Magnetic moments of TmMnO3 (P63cm)

The starting structure is Materials Project mp-554211.

VASP relaxed the atoms and the lattice in PBE+U, with PBE PAW potentials (O, Mn_pv, Tm_3), a 520 eV cutoff, Gaussian smearing of 0.05 eV, U = 3.9 eV on Mn d and 4×4×2 k-points along the computed cell's own vectors. r2SCAN was run once at that geometry, with no U, from the same starting spins. The spins are collinear and spin–orbit coupling is left out, so no moment has an orbital part. An atom's moment is the part within a sphere round it, so the atoms' moments needn't add up to the cell's. In a test, such moments on V to Ni lay typically 0.2 to 0.4 μB from measured ordered moments. In a test, a search of spin orders like the one below ended with antiparallel spins for three in four known antiferromagnets, and with parallel ones for seven in eight ferromagnets.

Computing times, on virtual CPUs of a shared server
Method | k-points | Work | Runs | Total CPU time
PBE+U (VASP) | 4×4×2 | 1 cell of 30 atoms, relaxed | 6 | 3.8 h
r2SCAN (VASP) | 4×4×2 | 1 cell of 30 atoms, fixed geometry | 1 | 1.9 h
A total includes any relaxation, mostly from another method's geometry, and further runs for band edges, spin states, other properties or references, whose cells and meshes can differ.

The 4f electrons of Tm are frozen in the core, as in Tm³⁺, so no computed moment includes theirs. By Hund's rules the free ion has 7 μB, from spin and orbit together, and a crystal's field can lower that. The PBE+U formation energy is against the pure elements, each relaxed by the same method but with no U on Mn. It includes the fitted corrections of Wang et al. (2021) that the Materials Project uses: −0.687 eV for each O and −1.668 eV for each Mn. In a test on known compounds, such values lay typically 0.05 eV per atom from measured enthalpies, and over 0.18 in one case of ten. It doesn't show whether the crystal is stable against other compounds.

The crystal is hexagonal (P63cm). Its 30-atom cell in POSCAR format:
TmMnO3
1.0
6.1284 0 0
-3.0642 5.3073 0
0 0 11.4704
O Mn Tm
18 6 6
Direct
0.3333 0.6667 0.0199
0.6392 0 0.332
0 0.6392 0.332
0 0.3056 0.1626
0.3608 0.3608 0.332
0.6667 0.3333 0.0199
0.3056 0.3056 0.6626
0.3608 0 0.832
0.6392 0.6392 0.832
0.3056 0 0.1626
0.6944 0 0.6626
0 0 0.4706
0 0.6944 0.6626
0.6667 0.3333 0.5199
0.6944 0.6944 0.1626
0 0.3608 0.832
0 0 0.9706
0.3333 0.6667 0.5199
0.6666 0 0.4971
0.3334 0.3334 0.4971
0.6666 0.6666 0.9971
0 0.6666 0.4971
0 0.3334 0.9971
0.3334 0 0.9971
0.3333 0.6667 0.2275
0 0 0.2723
0.6667 0.3333 0.7275
0.3333 0.6667 0.7275
0 0 0.7723
0.6667 0.3333 0.2275

Spin moments in μB, without the 4f electrons of Tm, in the same order of atoms:
PBE+U: 0.00 −0.02 0.02 0.02 −0.02 0.00 −0.02 0.02 −0.02 0.02 −0.02 0.00 0.02 0.00 −0.02 0.02 0.00 0.00 3.84 3.84 3.78 −3.78 −3.84 −3.84 0.00 0.00 0.00 0.00 0.00 0.00
r2SCAN: −0.02 0.01 −0.01 0.00 0.01 −0.02 0.00 −0.01 0.01 0.00 0.00 0.02 0.00 0.02 0.00 −0.01 −0.02 0.02 3.69 3.69 3.60 −3.60 −3.69 −3.69 0.00 0.00 0.00 0.00 0.00 0.00

Property | Method and value
Net spin moment of the 30-atom cell, without the 4f electrons of Tm | PBE+U gives 0.00 μB, r2SCAN gives 0.00 μB
Formation energy | PBE+U gives −3.103 eV/atom
Volume | PBE+U gives 12.44 Å³ per atom

In PBE+U the state given has antiparallel spins that cancel, and a gap at the computed k-points. Its spins started with sizes of 5 μB on Mn. The crystal was first relaxed from a start with parallel spins, and two other patterns of signs were then tried at that geometry. The lower lay 6 meV per atom of Mn below the first state, so it was relaxed in its turn and is the one given. The first had parallel spins, with a net moment of 24.00 μB for this cell. So small a difference leaves the true order open. The relaxation kept the symmetry of the atoms and their starting spins. Any distortions of under 0.02 Å were then averaged out.

The measured lattice constant a is 6.095 Å at 300 K (quoted by Massa et al., 2014), while PBE+U gives 6.128 Å. The measured lattice constant c is 11.3806 Å at 300 K (quoted by Massa et al., 2014), while PBE+U gives 11.470 Å.